Relaxed structures: MnHgCl2

Biaxial strain was applied to MnHgCl2 in the (010) plane. Positive strain is tensile. Indices refer to the conventional cell of the ordered crystal (C2/m). The atoms and the rest of the lattice relaxed, so that the only stress is the imposed one.

MnHgCl2 (C2/m), spin-polarized, relaxed in r2SCAN:
{"group": "C2/m", "cell": {"a": 6.321, "b": 3.653, "c": 9.639, "beta": 102.66}, "sites": [["Cl", "4i", 0.2157, 0, 0.6491], ["Hg", "2a", 0, 0, 0], ["Mn", "2d", 0, 0.5, 0.5]]}

MnHgCl2 (C2/m), spin-polarized, relaxed in HSE06 (doubtful: it relaxed to a cell whose proportions differ from the given one's by over 8%):
{"group": "C2/m", "cell": {"a": 6.419, "b": 3.706, "c": 10.803, "beta": 101.57}, "sites": [["Cl", "4i", 0.2101, 0, 0.6308], ["Hg", "2a", 0, 0, 0], ["Mn", "2d", 0, 0.5, 0.5]]}

MnHgCl2 (C2/m), +0.8% biaxial strain in the (010) plane, spin-polarized, relaxed in PBEsol (doubtful):
{"group": "C2/m", "cell": {"a": 6.201, "b": 3.56, "c": 9.604, "beta": 102.47}, "sites": [["Cl", "4i", 0.2156, 0, 0.6497], ["Hg", "2a", 0, 0, 0], ["Mn", "2d", 0, 0.5, 0.5]]}

MnHgCl2 (C2/m), +0.8% biaxial strain in the (010) plane, spin-polarized, relaxed in r2SCAN:
{"group": "C2/m", "cell": {"a": 6.372, "b": 3.643, "c": 9.711, "beta": 102.65}, "sites": [["Cl", "4i", 0.2154, 0, 0.6476], ["Hg", "2a", 0, 0, 0], ["Mn", "2d", 0, 0.5, 0.5]]}

MnHgCl2 (C2/m), +0.8% biaxial strain in the (010) plane, spin-polarized, relaxed in HSE06 (doubtful: it relaxed to a cell whose proportions differ from the given one's by over 8%):
{"group": "C2/m", "cell": {"a": 6.469, "b": 3.698, "c": 10.899, "beta": 101.48}, "sites": [["Cl", "4i", 0.2094, 0, 0.6292], ["Hg", "2a", 0, 0, 0], ["Mn", "2d", 0, 0.5, 0.5]]}

MnHgCl2 (C2/m), +1.6% biaxial strain in the (010) plane, spin-polarized, relaxed in PBEsol (doubtful):
{"group": "C2/m", "cell": {"a": 6.25, "b": 3.552, "c": 9.68, "beta": 102.47}, "sites": [["Cl", "4i", 0.2155, 0, 0.6481], ["Hg", "2a", 0, 0, 0], ["Mn", "2d", 0, 0.5, 0.5]]}

MnHgCl2 (C2/m), +1.6% biaxial strain in the (010) plane, spin-polarized, relaxed in r2SCAN:
{"group": "C2/m", "cell": {"a": 6.422, "b": 3.633, "c": 9.789, "beta": 102.65}, "sites": [["Cl", "4i", 0.215, 0, 0.6461], ["Hg", "2a", 0, 0, 0], ["Mn", "2d", 0, 0.5, 0.5]]}

MnHgCl2 (C2/m), +1.6% biaxial strain in the (010) plane, spin-polarized, relaxed in HSE06 (doubtful: it relaxed to a cell whose proportions differ from the given one's by over 8%):
{"group": "C2/m", "cell": {"a": 6.521, "b": 3.69, "c": 10.985, "beta": 101.48}, "sites": [["Cl", "4i", 0.209, 0, 0.6278], ["Hg", "2a", 0, 0, 0], ["Mn", "2d", 0, 0.5, 0.5]]}

MnHgCl2 (C2/m), +2.4% biaxial strain in the (010) plane, spin-polarized, relaxed in PBEsol (doubtful):
{"group": "C2/m", "cell": {"a": 6.3, "b": 3.544, "c": 9.756, "beta": 102.47}, "sites": [["Cl", "4i", 0.2152, 0, 0.6465], ["Hg", "2a", 0, 0, 0], ["Mn", "2d", 0, 0.5, 0.5]]}

MnHgCl2 (C2/m), +2.4% biaxial strain in the (010) plane, spin-polarized, relaxed in r2SCAN:
{"group": "C2/m", "cell": {"a": 6.473, "b": 3.625, "c": 9.866, "beta": 102.65}, "sites": [["Cl", "4i", 0.2146, 0, 0.6446], ["Hg", "2a", 0, 0, 0], ["Mn", "2d", 0, 0.5, 0.5]]}

MnHgCl2 (C2/m), +2.4% biaxial strain in the (010) plane, spin-polarized, relaxed in HSE06 (doubtful: it relaxed to a cell whose proportions differ from the given one's by over 8%):
{"group": "C2/m", "cell": {"a": 6.572, "b": 3.682, "c": 11.072, "beta": 101.48}, "sites": [["Cl", "4i", 0.2085, 0, 0.6263], ["Hg", "2a", 0, 0, 0], ["Mn", "2d", 0, 0.5, 0.5]]}

MnHgCl2 (C2/m), +2.4% biaxial strain in the (010) plane, other dimensions held, spin-polarized, relaxed in PBEsol (doubtful):
{"group": "C2/m", "cell": {"a": 6.3, "b": 3.569, "c": 9.756, "beta": 102.47}, "sites": [["Cl", "4i", 0.2147, 0, 0.6458], ["Hg", "2a", 0, 0, 0], ["Mn", "2d", 0, 0.5, 0.5]]}

MnHgCl2 (C2/m), +2.4% biaxial strain in the (010) plane, other dimensions held, spin-polarized, relaxed in r2SCAN:
{"group": "C2/m", "cell": {"a": 6.473, "b": 3.653, "c": 9.866, "beta": 102.65}, "sites": [["Cl", "4i", 0.2142, 0, 0.6439], ["Hg", "2a", 0, 0, 0], ["Mn", "2d", 0, 0.5, 0.5]]}

MnHgCl2 (C2/m), +2.4% biaxial strain in the (010) plane, other dimensions held, spin-polarized, relaxed in HSE06 (doubtful: it relaxed to a cell whose proportions differ from the given one's by over 8%):
{"group": "C2/m", "cell": {"a": 6.572, "b": 3.706, "c": 11.072, "beta": 101.48}, "sites": [["Cl", "4i", 0.2082, 0, 0.6258], ["Hg", "2a", 0, 0, 0], ["Mn", "2d", 0, 0.5, 0.5]]}
